Relaxed structures from a DFT study of interstitial H in ZnInGaO4 (R3m)

They can include metastable forms and reference structures, such as a clean host or a free molecule. Learned potentials proposed many of the starting structures, and made any amorphous part.

A periodic cell (Ga9HIn9O36Zn9, net moment 1 μB), relaxed in DD-RSH-CAM:
64
Lattice="-4.966 -8.6013 0 4.966 -8.6013 0 -1.6553 -4.7785 8.5883" pbc="T T T"
Zn -1.658 -14.329 0.02
Zn 1.655 -14.336 0.017
Zn -0.002 -11.468 0.002
Zn 3.309 -11.47 0.017
Zn -4.961 -8.605 0.023
Zn -1.657 -8.601 0.003
Zn 1.648 -8.604 0.02
Zn -0.004 -5.734 0.009
Zn 1.652 -2.868 0.002
O -0.002 -15.292 0.584
O -1.657 -12.411 0.575
O 1.65 -12.422 0.584
O -3.3 -9.564 0.577
O -0.013 -9.564 0.575
O 3.309 -9.557 0.584
O -1.656 -6.693 0.588
O 1.651 -6.689 0.584
O 0.002 -3.822 0.587
O 0.029 -17.22 2.504
Ga -0.002 -15.293 2.539
O -1.654 -14.304 2.502
O 1.657 -14.336 2.527
Ga -1.654 -12.413 2.541
Ga 1.657 -12.425 2.548
O -3.308 -11.469 2.538
O 0.002 -11.47 2.535
O 3.312 -11.47 2.526
Ga -3.299 -9.565 2.541
Ga -0.009 -9.565 2.541
Ga 3.311 -9.556 2.539
O -1.653 -8.604 2.539
O 1.628 -8.619 2.503
Ga -1.655 -6.69 2.547
Ga 1.658 -6.692 2.536
O 0.002 -5.736 2.532
Ga 0 -3.824 2.546
H -1.653 -16.249 3.654
O -1.654 -18.178 4.498
O -3.323 -15.285 4.497
O 0.017 -15.285 4.498
O -4.968 -12.424 4.493
O -1.653 -12.425 4.497
O 1.656 -12.425 4.497
O -3.312 -9.558 4.498
O 0.002 -9.56 4.498
O -1.657 -6.69 4.494
In 0.008 -17.208 5.574
In -1.656 -14.325 5.571
In 1.66 -14.332 5.57
In -3.312 -11.468 5.557
In -0.002 -11.469 5.564
In 3.311 -11.476 5.57
In -1.658 -8.602 5.557
In 1.647 -8.607 5.571
In -0.007 -5.729 5.561
O -1.657 -16.246 6.594
O -3.315 -13.375 6.602
O -0.002 -13.379 6.612
O -4.968 -10.513 6.612
O -1.66 -10.51 6.606
O 1.653 -10.512 6.612
O -3.312 -7.643 6.611
O -0.006 -7.643 6.601
O -1.657 -4.778 6.615

A periodic cell (Ga9HIn9O36Zn9, charge -1), relaxed in DD-RSH-CAM:
64
Lattice="-4.966 -8.6013 0 4.966 -8.6013 0 -1.6553 -4.7785 8.5883" pbc="T T T"
Zn -1.653 -14.31 0.055
Zn 1.637 -14.343 0.063
Zn 3.307 -11.45 0.065
Zn -4.942 -8.616 0.051
Zn 1.633 -8.618 0.054
Zn 0.011 -5.742 0.086
O -1.654 -12.38 0.547
O -3.268 -9.583 0.542
O -0.039 -9.582 0.547
O -0.019 -15.304 0.599
O 1.646 -12.42 0.595
O 3.311 -9.535 0.6
O -1.662 -6.704 0.603
O 1.676 -6.704 0.604
O 0.008 -3.812 0.603
O 0.166 -17.297 2.51
O 1.631 -14.346 2.53
O -1.657 -14.152 2.522
O 0.001 -11.47 2.547
O 3.307 -11.442 2.529
O 1.494 -8.691 2.525
O 0.018 -5.745 2.534
Ga -0.107 -15.356 2.562
Ga -1.652 -12.356 2.556
Ga 1.661 -12.428 2.564
O -3.305 -11.468 2.552
Ga -3.247 -9.594 2.553
Ga -0.058 -9.596 2.556
Ga 3.312 -9.431 2.563
O -1.654 -8.608 2.551
Ga 1.761 -6.752 2.561
Ga -1.661 -6.684 2.563
Ga -0.009 -3.821 2.563
H -1.647 -16.254 2.716
O -1.649 -18.162 4.513
O -3.308 -15.294 4.505
O 0.005 -15.296 4.512
O -4.97 -12.416 4.508
O -1.65 -12.382 4.549
O 1.654 -12.424 4.518
O -1.665 -6.692 4.508
O -3.281 -9.576 4.555
O -0.036 -9.585 4.55
In -1.653 -14.327 5.543
In 1.648 -8.609 5.542
In -0.003 -5.733 5.543
In 0.008 -17.207 5.565
In 1.652 -14.335 5.571
In -3.306 -11.461 5.6
In -0.006 -11.466 5.614
In 3.308 -11.467 5.572
In -1.661 -8.61 5.601
O -1.655 -16.247 6.588
O -3.319 -13.38 6.595
O -0.004 -13.389 6.631
O -4.977 -10.513 6.64
O 1.661 -10.505 6.631
O -3.316 -7.635 6.641
O -0.004 -7.639 6.595
O -1.652 -4.78 6.619
O -1.658 -10.511 6.686
Zn -1.657 -16.247 8.568
Zn -3.311 -13.384 8.578
Zn 0.003 -7.646 8.577

A periodic cell (Ga9HIn9O36Zn9, net moment 1 μB), relaxed in DD-RSH-CAM:
64
Lattice="-4.966 -8.6013 0 4.966 -8.6013 0 -1.6553 -4.7785 8.5883" pbc="T T T"
Zn -1.666 -14.328 0.029
Zn -4.953 -8.614 0.012
Zn 1.644 -8.595 0.029
Zn -3.3 -5.887 0.026
Zn -1.538 -2.81 0.01
O 1.648 -12.426 0.145
O -0.012 -15.317 0.585
O -1.673 -12.413 0.583
O -3.303 -9.561 0.585
O -0.017 -9.548 0.584
O 3.323 -9.542 0.583
O -1.631 -6.716 0.59
O 1.645 -6.684 0.58
O 0.027 -3.828 0.587
O 1.66 -14.248 2.41
O 0.081 -11.515 2.432
O 3.233 -11.518 2.411
Ga -0.002 -15.277 2.532
O -1.654 -14.33 2.501
Ga -1.646 -12.424 2.545
O -3.308 -11.476 2.542
Ga -3.297 -9.565 2.532
Ga 0.007 -9.565 2.546
Ga 3.296 -9.565 2.531
O -1.646 -8.601 2.546
O 1.652 -8.603 2.502
Ga -1.647 -6.686 2.548
Ga 1.654 -6.688 2.534
O -0.001 -5.731 2.538
Ga -0.002 -3.829 2.545
O 0.001 -17.204 2.568
Ga 1.658 -12.428 2.805
O -1.676 -18.212 4.461
O -3.305 -15.293 4.472
O 0.036 -15.243 4.46
O -5.004 -12.397 4.481
O -1.617 -12.409 4.483
O -3.294 -9.567 4.477
O 0.009 -9.596 4.483
O -1.693 -6.666 4.48
O 1.662 -12.427 4.632
In -0.008 -17.193 5.387
In -1.655 -14.332 5.536
In -3.314 -11.471 5.533
In -1.65 -8.595 5.53
In 1.655 -8.6 5.537
In -0.002 -5.73 5.517
In -0.015 -11.458 5.643
In 1.658 -14.356 5.651
In 3.333 -11.454 5.653
O -1.64 -16.254 6.558
O -3.315 -13.374 6.579
O -0.02 -13.39 6.634
O -4.946 -10.476 6.609
O -1.677 -10.498 6.606
O 1.657 -10.488 6.635
O -3.323 -7.675 6.596
O -0.004 -7.64 6.579
O -1.632 -4.789 6.63
H 0.009 -17.266 7.787
Zn -1.775 -16.176 8.561
Zn -3.31 -13.385 8.564
Zn -1.655 -10.511 8.584
Zn 0 -7.644 8.565
